Relaxed structures: Sb4AlNAs4

A uniaxial stress strained Sb4AlNAs4 along [110]. Positive strain is tensile. Indices refer to the conventional cell of the ordered crystal (I-4). The atoms and the rest of the lattice relaxed, so that the only stress is the imposed one.

Sb4AlNAs4 (I-4), relaxed in LDA (CP2K):
{"group": "I-4", "cell": {"a": 8.023, "c": 7.256}, "sites": [["Al", "2d", 0, 0.5, 0.75], ["As", "8g", 0.0865, 0.7476, 0.9219], ["N", "2b", 0, 0, 0.5], ["Sb", "8g", 0.0703, 0.2303, 0.3436]]}

Sb4AlNAs4 (I-4), -1% uniaxial strain along [110], relaxed in r2SCAN (our DFT code):
{"group": "C2", "cell": {"a": 11.594, "b": 7.295, "c": 8.223, "beta": 134.44}, "sites": [["Al", "2b", 0, 0.7518, 0.5], ["As", "4c", 0.0953, 0.9189, 0.8346], ["As", "4c", 0.237, 0.5809, 0.6409], ["N", "2a", 0, 0.4989, 0], ["Sb", "4c", 0.073, 0.3443, 0.2962], ["Sb", "4c", 0.2226, 0.6556, 0.1491]]}

Sb4AlNAs4 (I-4), -1% uniaxial strain along [110], relaxed in PBEsol (our DFT code):
{"group": "C2", "cell": {"a": 11.291, "b": 7.285, "c": 8.003, "beta": 134.32}, "sites": [["Al", "2b", 0, 0.7523, 0.5], ["As", "4c", 0.0888, 0.9218, 0.8395], ["As", "4c", 0.2473, 0.5781, 0.6578], ["N", "2a", 0, 0.4986, 0], ["Sb", "4c", 0.0669, 0.3448, 0.2976], ["Sb", "4c", 0.2298, 0.6549, 0.1625]]}

Sb4AlNAs4 (I-4), -1% uniaxial strain along [110], relaxed in HSE06 (our DFT code):
{"group": "C2", "cell": {"a": 11.501, "b": 7.266, "c": 8.154, "beta": 134.39}, "sites": [["Al", "2b", 0, 0.7521, 0.5], ["As", "4c", 0.0942, 0.92, 0.8361], ["As", "4c", 0.2391, 0.5799, 0.6442], ["N", "2a", 0, 0.4986, 0], ["Sb", "4c", 0.0721, 0.345, 0.2963], ["Sb", "4c", 0.2233, 0.6547, 0.1507]]}

Sb4AlNAs4 (I-4), -0.5% uniaxial strain along [110], relaxed in r2SCAN (our DFT code):
{"group": "C2", "cell": {"a": 11.652, "b": 7.285, "c": 8.251, "beta": 134.72}, "sites": [["Al", "2b", 0, 0.751, 0.5], ["As", "4c", 0.0957, 0.9191, 0.8342], ["As", "4c", 0.2372, 0.5808, 0.6411], ["N", "2a", 0, 0.4993, 0], ["Sb", "4c", 0.0732, 0.3441, 0.2959], ["Sb", "4c", 0.2223, 0.6557, 0.1488]]}

Sb4AlNAs4 (I-4), -0.5% uniaxial strain along [110], relaxed in PBEsol (our DFT code):
{"group": "C2", "cell": {"a": 11.348, "b": 7.276, "c": 8.033, "beta": 134.66}, "sites": [["Al", "2b", 0, 0.7512, 0.5], ["As", "4c", 0.0891, 0.9219, 0.8387], ["As", "4c", 0.2479, 0.5781, 0.6584], ["N", "2a", 0, 0.4993, 0], ["Sb", "4c", 0.0671, 0.3448, 0.2973], ["Sb", "4c", 0.2297, 0.655, 0.1625]]}

Sb4AlNAs4 (I-4), -0.5% uniaxial strain along [110], relaxed in HSE06 (our DFT code):
{"group": "C2", "cell": {"a": 11.559, "b": 7.258, "c": 8.185, "beta": 134.7}, "sites": [["Al", "2b", 0, 0.751, 0.5], ["As", "4c", 0.0945, 0.9201, 0.8353], ["As", "4c", 0.2396, 0.5798, 0.6448], ["N", "2a", 0, 0.4994, 0], ["Sb", "4c", 0.0724, 0.345, 0.296], ["Sb", "4c", 0.2232, 0.6549, 0.1506]]}

Sb4AlNAs4 (I-4), +0.5% uniaxial strain along [110], relaxed in r2SCAN (our DFT code):
{"group": "C2", "cell": {"a": 11.697, "b": 7.264, "c": 8.283, "beta": 134.73}, "sites": [["Al", "2b", 0, 0.2492, 0.5], ["As", "4c", 0.096, 0.0806, 0.8336], ["As", "4c", 0.2366, 0.4195, 0.6402], ["N", "2a", 0, 0.5005, 0], ["Sb", "4c", 0.0734, 0.6562, 0.2952], ["Sb", "4c", 0.2215, 0.3439, 0.1478]]}

Sb4AlNAs4 (I-4), +0.5% uniaxial strain along [110], relaxed in PBEsol (our DFT code):
{"group": "C2", "cell": {"a": 11.382, "b": 7.256, "c": 8.057, "beta": 134.66}, "sites": [["Al", "2b", 0, 0.2488, 0.5], ["As", "4c", 0.0894, 0.0778, 0.8384], ["As", "4c", 0.2473, 0.4222, 0.6576], ["N", "2a", 0, 0.5008, 0], ["Sb", "4c", 0.0672, 0.6555, 0.2968], ["Sb", "4c", 0.2291, 0.3448, 0.1617]]}

Sb4AlNAs4 (I-4), +0.5% uniaxial strain along [110], relaxed in HSE06 (our DFT code):
{"group": "C2", "cell": {"a": 11.598, "b": 7.24, "c": 8.211, "beta": 134.69}, "sites": [["Al", "2b", 0, 0.2488, 0.5], ["As", "4c", 0.0948, 0.0796, 0.8352], ["As", "4c", 0.2388, 0.4203, 0.6437], ["N", "2a", 0, 0.5008, 0], ["Sb", "4c", 0.0726, 0.6553, 0.2956], ["Sb", "4c", 0.2224, 0.345, 0.1496]]}

Sb4AlNAs4 (I-4), +1% uniaxial strain along [110], relaxed in r2SCAN (our DFT code):
{"group": "C2", "cell": {"a": 11.683, "b": 7.253, "c": 8.285, "beta": 134.46}, "sites": [["Al", "2b", 0, 0.2481, 0.5], ["As", "4c", 0.096, 0.0804, 0.8338], ["As", "4c", 0.2356, 0.4197, 0.6388], ["N", "2a", 0, 0.5013, 0], ["Sb", "4c", 0.0734, 0.6565, 0.2949], ["Sb", "4c", 0.2208, 0.3438, 0.147]]}

Sb4AlNAs4 (I-4), +1% uniaxial strain along [110], relaxed in PBEsol (our DFT code):
{"group": "C2", "cell": {"a": 11.359, "b": 7.247, "c": 8.048, "beta": 134.31}, "sites": [["Al", "2b", 0, 0.2474, 0.5], ["As", "4c", 0.0893, 0.0775, 0.839], ["As", "4c", 0.246, 0.4223, 0.656], ["N", "2a", 0, 0.5017, 0], ["Sb", "4c", 0.0672, 0.6559, 0.2968], ["Sb", "4c", 0.2284, 0.3448, 0.1609]]}

Sb4AlNAs4 (I-4), +1% uniaxial strain along [110], relaxed in HSE06 (our DFT code):
{"group": "C2", "cell": {"a": 11.581, "b": 7.231, "c": 8.209, "beta": 134.39}, "sites": [["Al", "2b", 0, 0.2477, 0.5], ["As", "4c", 0.0947, 0.0795, 0.8355], ["As", "4c", 0.2378, 0.4203, 0.6424], ["N", "2a", 0, 0.5016, 0], ["Sb", "4c", 0.0726, 0.6555, 0.2955], ["Sb", "4c", 0.2217, 0.345, 0.1488]]}

Sb4AlNAs4 (I-4), +1% uniaxial strain along [110], relaxed in LDA (CP2K):
{"group": "C2", "cell": {"a": 11.305, "b": 7.236, "c": 8.013, "beta": 134.35}, "sites": [["Al", "2b", 0, 0.2478, 0.5], ["As", "4c", 0.0864, 0.0779, 0.835], ["As", "4c", 0.2453, 0.4223, 0.6582], ["N", "2a", 0, 0.5012, 0], ["Sb", "4c", 0.0702, 0.6568, 0.3002], ["Sb", "4c", 0.2293, 0.3435, 0.1586]]}

Sb4AlNAs4 (I-4), +1% uniaxial strain along [110], other dimensions held, relaxed in r2SCAN (our DFT code):
{"group": "C2", "cell": {"a": 11.711, "b": 7.274, "c": 8.322, "beta": 134.71}, "sites": [["Al", "2b", 0, 0.2505, 0.5], ["As", "4c", 0.0973, 0.0801, 0.3611], ["As", "4c", 0.2366, 0.4187, 0.8327], ["N", "2a", 0, 0.4998, 0], ["Sb", "4c", 0.0745, 0.6565, 0.8533], ["Sb", "4c", 0.2207, 0.3445, 0.2941]]}

Sb4AlNAs4 (I-4), +1% uniaxial strain along [110], other dimensions held, relaxed in PBEsol (our DFT code):
{"group": "C2", "cell": {"a": 11.405, "b": 7.266, "c": 8.105, "beta": 134.71}, "sites": [["Al", "2b", 0, 0.2505, 0.5], ["As", "4c", 0.0907, 0.0769, 0.3438], ["As", "4c", 0.2475, 0.4216, 0.837], ["N", "2a", 0, 0.5, 0], ["Sb", "4c", 0.0683, 0.6563, 0.8394], ["Sb", "4c", 0.228, 0.3451, 0.2953]]}

Sb4AlNAs4 (I-4), +1% uniaxial strain along [110], other dimensions held, relaxed in HSE06 (our DFT code):
{"group": "C2", "cell": {"a": 11.618, "b": 7.248, "c": 8.256, "beta": 134.71}, "sites": [["Al", "2b", 0, 0.251, 0.5], ["As", "4c", 0.0959, 0.0793, 0.3575], ["As", "4c", 0.2393, 0.4197, 0.8342], ["N", "2a", 0, 0.4995, 0], ["Sb", "4c", 0.0736, 0.6555, 0.8515], ["Sb", "4c", 0.2218, 0.3453, 0.2944]]}
